Relaxed structures: Ca2WTeO8

Biaxial strain was applied to Ca2WTeO8 in the (100) plane. Positive strain is tensile. The atoms and the rest of the lattice relaxed, so that the only stress is the imposed one.

Ca2WTeO8 (I-4), -1% biaxial strain in the (100) plane, relaxed in r2SCAN (VASP):
{"group": "C2", "cell": {"a": 7.396, "b": 11.247, "c": 5.203, "beta": 134.06}, "sites": [["Ca", "2a", 0, 0.5009, 0], ["Ca", "2b", 0, 0.2493, 0.5], ["O", "4c", 0.1563, 0.0855, 0.9149], ["O", "4c", 0.1626, 0.6633, 0.4189], ["O", "4c", 0.2399, 0.8382, 0.9083], ["O", "4c", 0.2408, 0.9133, 0.4028], ["Te", "2b", 0, 0.7524, 0.5], ["W", "2a", 0, 0.9971, 0]]}

Ca2WTeO8 (I-4), -1% biaxial strain in the (100) plane, relaxed in PBEsol (VASP):
{"group": "C2", "cell": {"a": 7.327, "b": 11.126, "c": 5.185, "beta": 133.55}, "sites": [["Ca", "2a", 0, 0.5025, 0], ["Ca", "2b", 0, 0.2479, 0.5], ["O", "4c", 0.1572, 0.0853, 0.9183], ["O", "4c", 0.1651, 0.6626, 0.4217], ["O", "4c", 0.2391, 0.8414, 0.9178], ["O", "4c", 0.2407, 0.9109, 0.4107], ["Te", "2b", 0, 0.7562, 0.5], ["W", "2a", 0, 0.9931, 0]]}

Ca2WTeO8 (I-4), -2% biaxial strain in the (100) plane, relaxed in r2SCAN (VASP):
{"group": "C2", "cell": {"a": 7.341, "b": 11.133, "c": 5.148, "beta": 133.04}, "sites": [["Ca", "2a", 0, 0.5019, 0], ["Ca", "2b", 0, 0.2484, 0.5], ["O", "4c", 0.155, 0.0852, 0.9146], ["O", "4c", 0.1616, 0.6634, 0.4175], ["O", "4c", 0.2364, 0.8398, 0.9113], ["O", "4c", 0.24, 0.912, 0.408], ["Te", "2b", 0, 0.7554, 0.5], ["W", "2a", 0, 0.9935, 0]]}

Ca2WTeO8 (I-4), -2% biaxial strain in the (100) plane, relaxed in PBEsol (VASP):
{"group": "C2", "cell": {"a": 7.236, "b": 11.014, "c": 5.132, "beta": 132.09}, "sites": [["Ca", "2a", 0, 0.505, 0], ["Ca", "2b", 0, 0.2458, 0.5], ["O", "4c", 0.1555, 0.0841, 0.9186], ["O", "4c", 0.1632, 0.6634, 0.4218], ["O", "4c", 0.2356, 0.8429, 0.9263], ["O", "4c", 0.2375, 0.9091, 0.4195], ["Te", "2b", 0, 0.7628, 0.5], ["W", "2a", 0, 0.9873, 0]]}

Ca2WTeO8 (I-4), -3% biaxial strain in the (100) plane, relaxed in r2SCAN (VASP):
{"group": "C2", "cell": {"a": 7.288, "b": 11.02, "c": 5.103, "beta": 132.07}, "sites": [["Ca", "2a", 0, 0.5031, 0], ["Ca", "2b", 0, 0.2474, 0.5], ["O", "4c", 0.1545, 0.085, 0.9151], ["O", "4c", 0.1612, 0.6635, 0.418], ["O", "4c", 0.2337, 0.8408, 0.9161], ["O", "4c", 0.2378, 0.9108, 0.4133], ["Te", "2b", 0, 0.7589, 0.5], ["W", "2a", 0, 0.9903, 0]]}

Ca2WTeO8 (I-4), -3% biaxial strain in the (100) plane, relaxed in PBEsol (VASP):
{"group": "C2", "cell": {"a": 7.16, "b": 10.901, "c": 5.09, "beta": 130.82}, "sites": [["Ca", "2a", 0, 0.5074, 0], ["Ca", "2b", 0, 0.244, 0.5], ["O", "4c", 0.1562, 0.0834, 0.9215], ["O", "4c", 0.1625, 0.6639, 0.424], ["O", "4c", 0.2315, 0.908, 0.4275], ["O", "4c", 0.2332, 0.843, 0.9359], ["Te", "2b", 0, 0.7688, 0.5], ["W", "2a", 0, 0.9831, 0]]}

Ca2WTeO8 (I-4), -3% biaxial strain in the (100) plane, other dimensions held, relaxed in r2SCAN (VASP):
{"group": "C2", "cell": {"a": 7.333, "b": 11.02, "c": 5.105, "beta": 134.13}, "sites": [["Ca", "2a", 0, 0.5005, 0], ["Ca", "2b", 0, 0.2494, 0.5], ["O", "4c", 0.1612, 0.0871, 0.9192], ["O", "4c", 0.1675, 0.6615, 0.4241], ["O", "4c", 0.2385, 0.8402, 0.9145], ["O", "4c", 0.2408, 0.9115, 0.4104], ["Te", "2b", 0, 0.752, 0.5], ["W", "2a", 0, 0.9974, 0]]}

Ca2WTeO8 (I-4), -3% biaxial strain in the (100) plane, other dimensions held, relaxed in PBEsol (VASP):
{"group": "C2", "cell": {"a": 7.305, "b": 10.901, "c": 5.086, "beta": 134.13}, "sites": [["Ca", "2a", 0, 0.5011, 0], ["Ca", "2b", 0, 0.2488, 0.5], ["O", "4c", 0.164, 0.0879, 0.9234], ["O", "4c", 0.1722, 0.6598, 0.4293], ["O", "4c", 0.2384, 0.8429, 0.9228], ["O", "4c", 0.2401, 0.9097, 0.4162], ["Te", "2b", 0, 0.7533, 0.5], ["W", "2a", 0, 0.9962, 0]]}
